Relaxed structures: BeGePAs

In BeGePAs, one P atom in 8 was replaced by C, Si or Sb. All runs used one cell of 32 atoms, in which the atoms and the lattice relaxed.

BeGePAs (Cc), relaxed in r2SCAN+D3(BJ):
{"group": "Cc", "cell": {"a": 7.444, "b": 7.453, "c": 6.453, "beta": 125.18}, "sites": [["As", "4a", 0.1178, 0.1104, 0.7501], ["Be", "4a", 0.0005, 0.1334, 0.0002], ["Ge", "4a", 0.0137, 0.3803, 0.4999], ["P", "4a", 0.1455, 0.3622, 0.2498]]}

C substituting for P in BeGePAs (Cc), 1 in 8, relaxed in r2SCAN:
32
Lattice="-0.0029 7.4182 0.0029 -7.3913 3.7141 5.232 7.4163 -3.7099 5.2499" pbc="T T T"
P 0.164 2.677 1.3
As -0.027 6.6 1.339
Ge 2.179 -0.901 2.446
Be 1.88 2.719 2.614
Ge -1.734 2.81 2.637
Be -1.856 6.427 2.69
P 2.058 0.99 3.872
As 1.829 4.564 3.873
As -5.569 4.505 3.976
P -1.728 4.694 3.989
As -1.935 8.253 4.006
P -5.352 8.472 3.986
Ge 0.153 0.881 5.215
Be 3.72 0.992 5.238
Ge 3.811 4.587 5.231
Be 0.035 4.697 5.225
Ge -7.316 8.316 5.221
Ge -3.591 4.386 5.408
Be -3.667 8.699 5.46
C -3.589 2.752 6.542
As -3.722 6.59 6.511
As 3.671 -0.823 6.557
P 3.879 2.68 6.57
As -0.045 2.881 6.557
P 0.18 6.388 6.551
Be -2.121 2.709 7.625
Ge 1.978 2.825 7.922
Be 1.864 6.429 7.885
Ge -1.75 6.535 7.861
P -1.705 1.081 9.098
As -1.897 4.49 9.117
Be -0.011 0.992 10.454

C substituting for P in BeGePAs (Cc), 1 in 8, relaxed in PBEsol:
32
Lattice="-0.0055 7.384 0.0044 -7.3585 3.7007 5.2138 7.3856 -3.6944 5.2333" pbc="T T T"
P 0.176 2.652 1.295
As -0.043 6.583 1.34
Ge 2.169 -0.897 2.437
Be 1.873 2.703 2.603
Ge -1.723 2.796 2.628
Be -1.852 6.396 2.685
P 2.062 0.994 3.859
As 1.806 4.531 3.859
As -5.557 4.474 3.964
P -1.711 4.683 3.977
As -1.948 8.203 4.001
P -5.309 8.446 3.979
Be 7.343 -2.709 5.203
Ge 0.155 0.878 5.198
Be 3.705 0.989 5.221
Ge 3.795 4.565 5.213
Be 0.034 4.678 5.209
Ge -7.282 8.281 5.203
Ge -3.573 4.367 5.389
Be -3.652 8.665 5.449
As 3.646 -0.808 6.536
C -3.571 2.742 6.521
P 3.875 2.657 6.549
As -0.059 2.882 6.542
P 0.191 6.348 6.531
As -3.716 6.576 6.481
Be -2.113 2.694 7.595
Ge -1.741 6.507 7.835
Ge 1.972 2.815 7.899
Be 1.856 6.395 7.862
P -1.685 1.096 9.061
As -1.898 4.453 9.083

C substituting for P in BeGePAs (Cc), 1 in 8, relaxed in r2SCAN+D3(BJ):
32
Lattice="-0.003 7.3785 0.0028 -7.3507 3.6943 5.2053 7.3755 -3.6903 5.223" pbc="T T T"
P 0.165 2.659 1.293
As -0.031 6.568 1.334
Ge 2.166 -0.897 2.434
Be 1.87 2.705 2.6
Ge -1.725 2.795 2.624
Be -1.846 6.393 2.676
P 2.048 0.986 3.852
As 1.815 4.537 3.853
As -5.541 4.479 3.956
P -1.717 4.672 3.968
As -1.929 8.206 3.986
P -5.318 8.429 3.966
Ge 0.152 0.876 5.188
Be 3.7 0.985 5.211
Ge 3.79 4.562 5.204
Be 0.035 4.67 5.198
Ge -7.276 8.272 5.194
Ge -3.57 4.364 5.38
Be -3.647 8.65 5.432
As 3.648 -0.816 6.523
C -3.569 2.737 6.508
P 3.86 2.663 6.536
As -0.048 2.868 6.525
P 0.181 6.35 6.517
As -3.704 6.558 6.475
Be -2.107 2.694 7.586
Be 1.855 6.394 7.845
Ge -1.74 6.5 7.821
Ge 1.967 2.811 7.882
P -1.693 1.08 9.05
As -1.889 4.462 9.069
Be -0.012 0.986 10.401

Si substituting for P in BeGePAs (Cc), 1 in 8, relaxed in r2SCAN:
32
Lattice="-0.0076 7.4573 -0.0143 -7.5143 3.7261 5.3335 7.5159 -3.7465 5.3355" pbc="T T T"
Be 0.02 0.985 0.019
P 0.148 2.714 1.325
As -0.053 6.635 1.339
Ge -1.778 2.854 2.649
Be -1.872 6.455 2.621
Ge 1.995 -0.91 2.668
Be 1.868 2.74 2.672
As 5.576 0.809 3.997
P 2.006 1.016 4.006
As 1.791 4.55 4.018
P -1.741 4.777 3.985
As -1.923 8.284 3.961
P -5.5 8.492 3.975
Be -3.751 8.373 5.219
Ge 0.095 0.897 5.338
Be 3.745 0.982 5.319
Ge -3.658 4.572 5.311
Ge 3.841 4.608 5.315
Be -0.026 4.714 5.335
Ge -7.416 8.366 5.326
As 3.7 -0.836 6.667
Si -3.542 2.647 6.715
P 3.906 2.693 6.657
As -0.07 2.901 6.679
P 0.132 6.429 6.656
As -3.827 6.643 6.661
Ge 1.976 2.823 7.967
Be 1.866 6.464 7.98
Ge -1.791 6.552 7.985
Be -1.793 2.684 8.068
As 1.825 0.833 9.327
P -1.71 0.984 9.377

Si substituting for P in BeGePAs (Cc), 1 in 8, relaxed in PBEsol:
32
Lattice="-0.007 7.4209 -0.0106 -7.475 3.7099 5.3121 7.4868 -3.725 5.3247" pbc="T T T"
Be 0.019 0.983 0.023
P 0.164 2.693 1.322
As -0.055 6.617 1.344
Ge -1.765 2.845 2.64
Be -1.865 6.422 2.615
Ge 1.997 -0.902 2.661
Be 1.861 2.727 2.666
As -1.919 8.23 3.947
As 5.544 0.796 3.993
P 2.015 1.025 3.993
As 1.775 4.518 4.012
P -1.72 4.767 3.976
P -5.462 8.462 3.954
Be -3.738 8.34 5.198
Ge 0.099 0.897 5.319
Be 3.73 0.986 5.306
Ge -3.638 4.545 5.303
Ge 3.829 4.587 5.306
Be -0.028 4.699 5.322
Ge -7.376 8.332 5.307
P 3.908 2.671 6.642
P 0.151 6.392 6.637
As -3.815 6.628 6.638
As 3.679 -0.814 6.651
Si -3.497 2.608 6.69
As -0.078 2.903 6.657
Ge 1.971 2.814 7.942
Be 1.862 6.436 7.959
Ge -1.775 6.526 7.961
Be -1.778 2.673 8.054
As 1.815 0.821 9.304
P -1.677 0.991 9.353

Si substituting for P in BeGePAs (Cc), 1 in 8, relaxed in r2SCAN+D3(BJ):
32
Lattice="-0.0078 7.4165 -0.0152 -7.4743 3.7053 5.3047 7.4757 -3.7269 5.3073" pbc="T T T"
Be 0.02 0.979 0.019
P 0.15 2.697 1.318
As -0.055 6.602 1.331
Ge -1.768 2.84 2.634
Be -1.862 6.421 2.607
Ge 1.986 -0.906 2.654
Be 1.859 2.724 2.657
As -1.915 8.236 3.938
As 5.542 0.801 3.976
P 1.998 1.013 3.984
As 1.778 4.522 3.996
P -1.73 4.754 3.964
P -5.47 8.449 3.952
Be -3.732 8.325 5.19
Ge 0.094 0.891 5.308
Be 3.725 0.976 5.29
Ge -3.639 4.545 5.284
Ge 3.82 4.582 5.286
Be -0.026 4.688 5.306
Ge -7.377 8.32 5.296
As 3.677 -0.829 6.632
P 3.887 2.675 6.621
As -0.073 2.888 6.642
P 0.134 6.391 6.619
As -3.81 6.609 6.625
Si -3.519 2.628 6.678
Ge 1.965 2.807 7.924
Be 1.856 6.429 7.936
Ge -1.782 6.515 7.941
Be -1.782 2.668 8.026
As 1.812 0.826 9.278
P -1.698 0.98 9.328

Sb substituting for P in BeGePAs (Cc), 1 in 8, relaxed in r2SCAN:
32
Lattice="0.0012 7.5558 -0.0003 -7.5399 3.7765 5.3493 7.5479 -3.7769 5.3462" pbc="T T T"
P 0.152 2.754 1.335
As -0.053 6.729 1.337
Be -1.869 6.546 2.616
Be 1.875 2.774 2.682
Ge -1.784 2.884 2.663
Ge 1.869 -0.894 2.788
P -1.713 4.849 3.961
As -1.906 8.376 3.956
P -5.521 8.571 3.966
As 5.631 0.86 4.051
P 2 1.059 4.055
As 1.81 4.599 4.058
Be -3.775 8.398 5.209
Ge -3.658 4.777 5.251
Ge 0.073 0.924 5.37
Be 3.77 1.014 5.353
Ge 3.876 4.686 5.353
Be -7.504 4.782 5.37
Be -0.022 4.786 5.364
Ge -7.413 8.479 5.364
As 3.725 -0.836 6.681
Sb -3.562 2.673 6.696
P 3.925 2.748 6.672
As -0.056 2.951 6.7
P 0.144 6.528 6.684
As -3.827 6.713 6.674
Ge 1.984 2.876 7.971
Ge -1.779 6.646 8.02
Be 1.893 6.555 8.014
Be -1.704 2.767 8.186
As 1.838 0.87 9.319
P -1.701 0.994 9.411

Sb substituting for P in BeGePAs (Cc), 1 in 8, relaxed in PBEsol:
32
Lattice="0.0014 7.5243 -0.0003 -7.5042 3.7605 5.3305 7.5133 -3.761 5.329" pbc="T T T"
P 0.163 2.733 1.33
As -0.061 6.716 1.332
Be -1.861 6.516 2.605
Be 1.865 2.76 2.674
Ge -1.774 2.874 2.654
Ge 1.863 -0.889 2.782
P -1.691 4.841 3.946
As -1.907 8.327 3.938
P -5.486 8.546 3.948
As 5.592 0.846 4.04
P 2.004 1.069 4.042
As 1.79 4.566 4.046
Ge -3.639 4.755 5.232
Be -3.759 8.36 5.186
Be 3.75 1.014 5.336
Ge 3.86 4.666 5.336
Be -0.027 4.77 5.347
Ge -7.375 8.446 5.346
Ge 0.074 0.921 5.352
Be -7.466 4.766 5.352
P 3.92 2.725 6.65
As 3.695 -0.818 6.659
Sb -3.529 2.646 6.674
As -0.071 2.952 6.676
P 0.157 6.491 6.66
As -3.824 6.695 6.652
Ge 1.977 2.865 7.941
Be 1.882 6.526 7.987
Ge -1.77 6.618 7.991
Be -1.692 2.752 8.167
As 1.818 0.855 9.286
P -1.679 0.995 9.383

Sb substituting for P in BeGePAs (Cc), 1 in 8, relaxed in r2SCAN+D3(BJ):
32
Lattice="0.0012 7.5154 -0.0002 -7.4992 3.7564 5.3205 7.5071 -3.7566 5.3171" pbc="T T T"
P 0.154 2.737 1.328
As -0.054 6.696 1.329
Ge -1.774 2.869 2.649
Be -1.859 6.512 2.601
Be 1.866 2.759 2.667
Ge 1.858 -0.889 2.774
P -1.7 4.826 3.939
As -1.898 8.328 3.934
P -5.489 8.528 3.944
As 5.598 0.854 4.03
P 1.992 1.057 4.033
As 1.798 4.571 4.037
Ge -3.639 4.751 5.222
Be -3.755 8.351 5.18
Ge 0.072 0.92 5.341
Be 3.75 1.009 5.325
Ge 3.855 4.661 5.324
Be -7.462 4.757 5.341
Be -0.023 4.76 5.335
Ge -7.372 8.434 5.336
As 3.702 -0.828 6.645
P 3.907 2.731 6.636
P 0.146 6.491 6.647
As -3.81 6.678 6.639
Sb -3.54 2.655 6.66
As -0.06 2.938 6.663
Ge 1.973 2.861 7.927
Be 1.883 6.521 7.971
Ge -1.77 6.61 7.976
Be -1.694 2.753 8.144
As 1.825 0.863 9.268
P -1.689 0.99 9.36
